Magnetic moments of Nd2Fe3MnGe4 (P-4m2)

The starting structure is Materials Project mp-1220639.

VASP relaxed the atoms and the lattice in PBE, with PBE PAW potentials (Mn_pv, Fe_pv, Ge_d, Nd_3), a 520 eV cutoff, Gaussian smearing of 0.1 eV and 7×7×3 k-points along the computed cell's own vectors. The spins are collinear and spin–orbit coupling is left out, so no moment has an orbital part. An atom's moment is the part within a sphere round it, so the atoms' moments needn't add up to the cell's. In a test, such moments on V to Ni lay typically 0.2 to 0.4 μB from measured ordered moments. In a test, a search of spin orders like the one below ended with antiparallel spins for three in four known antiferromagnets, and with parallel ones for seven in eight ferromagnets.

Computing times, on virtual CPUs of a shared Intel Xeon server
Method | k-points | Work | Runs | Total CPU time
PBE (VASP) | 7×7×3 | 1 cell of 10 atoms, relaxed | 5 | 13 h
A total includes any relaxation, mostly from another method's geometry, and further runs for band edges, spin states, other properties or references, whose cells and meshes can differ.

The 4f electrons of Nd are frozen in the core, as in Nd³⁺, so no computed moment includes theirs. By Hund's rules the free ion has 3.27 μB, from spin and orbit together, and a crystal's field can lower that. The PBE formation energy is against the pure elements, each relaxed by the same method, and has no fitted corrections. In a test on known compounds, such values lay typically 0.05 eV per atom from measured enthalpies, and over 0.18 in one case of ten. It doesn't show whether the crystal is stable against other compounds.

The crystal is tetragonal, P-4m2 (No. 115), with a = 4.069 Å, c = 10.403 Å. These and the sites are of the conventional cell, and the computed one has 10 atoms.

Element | Site | Position | Spin moment in PBE, without the 4f electrons of Nd (μB)
Mn | 1b | 1/2, 1/2, 0 | 2.67
Fe | 1d | 0, 0, 1/2 | 1.31
Fe | 1a | 0, 0, 0 | 0.54
Fe | 1c | 1/2, 1/2, 1/2 | −1.26
Ge | 2g | 1/2, 0, 0.1262 | −0.07
Ge | 2g | 1/2, 0, 0.3861 | 0.00
Nd | 2g | 0, 1/2, 0.2561 | −0.02

Property | Method and value
Net spin moment of the 10-atom cell, without the 4f electrons of Nd | PBE gives 3.11 μB
Formation energy | PBE gives −0.452 eV/atom
Volume | PBE gives 17.23 Å³ per atom

In PBE the state given has antiparallel spins that don't cancel, and no gap or one of under 0.1 eV. Its spins started with sizes of 4 μB on Mn and 3 μB on Fe. The crystal was first relaxed from a start with parallel spins, and two other patterns of signs were then tried at that geometry. The first state is the one given. The nearest other had antiparallel spins that cancel, and lay 9 meV per atom of Fe or Mn above it. So small a difference leaves the true order open. The relaxation kept the symmetry of the atoms and their starting spins. Any distortions of under 0.02 Å were then averaged out.